Crystal record: Ti4GeC2Sb (P-6m2)

Ti4GeC2Sb was modelled from Nb4GeC2Sb (P-6m2) by replacing Nb by Ti.

We optimised the atoms and lattice with plane-wave r2SCAN in our DFT code, keeping the symmetry. We then ran the hybrid HSE06 (our DFT code) on the result. For comparison we relaxed it with PBEsol (our DFT code).

Computing times, on virtual CPUs of a shared AMD EPYC server
Method | k-points | One run
r2SCAN (our DFT code) | 13×13×3 | 41 s on 1 CPU
PBEsol (our DFT code) | 13×13×3 | 22 s on 1 CPU
LAK (VASP) | 13×13×3 | not given
OFR2 (VASP) | 13×13×3 | not given
HSE06 (our DFT code) | 11×11×3 | 33 s on 6 CPUs
HSE03 (our DFT code) | 11×11×3 | 35 s on 6 CPUs
PBEsol+DMFT (w2dynamics) | 16×16×4 | not given
One run is the wall time to compute the 8-atom cell from scratch, at fixed geometry with those k-points, plus any analysis of its bands, orbitals and charges, which differs between methods. DMFT's k-points and times are for primitive cells, which can have fewer atoms, and one run covers its bands and all the iterations of its loop.

The formation energy's elemental references include diamond-cubic C. The resistivity is only the part that phonons cause in a perfect, ordered crystal, by the Boltzmann equation with harmonic phonons and no thermal expansion. In tests, half of 74 compounds measured 1.1 to 2 times r2SCAN's value, or 1.2 to 2.1 times PBEsol's, in part from their defects. A quarter measured more, carbides often several times as much, and a few about a third less than was computed. The mean over directions is the inverse of the mean conductivity, and is near a polycrystal's value. HSE06 tends to make a metal's bands too wide and its moments too large, so a GGA is often nearer to measurement. The density of states is a broadened average over interpolated bands, and can be 20% or more from the value at the Fermi level itself.

The crystal is hexagonal, P-6m2 (No. 187), with a = 3.163 Å, c = 13.024 Å. Its sites are C 2h (1/3, 2/3, 0.2437); Ge 1e (2/3, 1/3, 0); Ti 2i (2/3, 1/3, 0.3293), 2g (0, 0, 0.1569); Sb 1b (0, 0, 1/2).

Property | r2SCAN | HSE06 | PBEsol
Formation energy (eV/atom) | −0.847 | n/a | −0.831
Volume per atom (Å³) | 14.10 | n/a | 13.77
Resistivity from phonons at 300 K (mean over directions), in μΩ cm | 24.0 | n/a | 20.5
Bulk modulus (GPa) | n/a | n/a | 158
Density of states at E_F (states/eV per atom) | 0.53 | 0.44 | 0.54

It has no band gap in r2SCAN, and the states at the Fermi level are mainly Ti d. It has none in HSE06 or HSE03 either. Dynamical mean-field theory (PBEsol+DMFT in w2dynamics; U = 3.7 eV and J = 0.57 eV on Ti d; a static U of 2 eV on Sb p) describes the paramagnet at 600 K. Such results depend on U and J, and some true Mott insulators stay metals. The paramagnet is a Fermi liquid. It has a mass enhancement of 1.1 and no large unscreened d moment.

At 0 K, r2SCAN finds no imaginary vibration in a supercell of 400 atoms.